Tetragonal PbCaRuO4 from first principles

This crystal was modelled from SrCaRuO4 (I4mm; itself made from Sr2RuO4 by substitution) by replacing Sr by Pb.

How was it computed?
Quantum ESPRESSO relaxed the cell in PBEsol, with GBRV 1.5 ultrasoft PBEsol pseudopotentials, cutoffs of 40 Ry for the orbitals and 320 Ry for the density, and Gaussian smearing of 0.1 eV. A copy was also relaxed with the machine-learned potential MACE-MPA-0.

Computing times, on virtual CPUs of a shared server
Method | k-points | One run
PBEsol (Quantum ESPRESSO) | 9×9×9 | 75 s on 4 CPUs
r2SCAN (VASP) | 9×9×9 | not given
MACE-MPA-0 | n/a | under 1 s on 1 CPU
One run is the wall time to compute the 7-atom cell from scratch, at fixed geometry with those k-points, plus any analysis of its bands, orbitals and charges, which differs between methods.

A machine-learned potential finds that this structure, once disturbed, distorts and gains at least 26 meV per atom. The density of states is a broadened average over interpolated bands, and can be 20% or more from the value at the Fermi level itself.

Where are the atoms?
data_PbCaRuO4
_symmetry_space_group_name_H-M 'I4mm'
_symmetry_Int_Tables_number 107
_cell_length_a 3.811
_cell_length_b 3.811
_cell_length_c 12.535
_cell_angle_alpha 90
_cell_angle_beta 90
_cell_angle_gamma 90
loop_
_atom_site_label
_atom_site_fract_x
_atom_site_fract_y
_atom_site_fract_z
O1 0 0 0.1633
O2 0 0 0.833
O3 0 0.5 0.0087
Ca1 0 0 0.6437
Pb1 0 0 0.3419
Ru1 0 0 0.0006

What does the calculation predict?
Method | Formation energy (eV/atom) | Volume per atom (Å³) | Density of states at E_F (states/eV per atom)
PBEsol | −1.602 | 13.01 | 0.46
MACE-MPA-0 | −1.645 | 13.65 | n/a

It has no band gap in PBEsol, and the states at the Fermi level are mainly Ru d and O p.

What is known of its stability?
At 0 K, MACE-MPA-0 finds it unstable, with imaginary vibration at the zone centre (down to 62i cm⁻¹).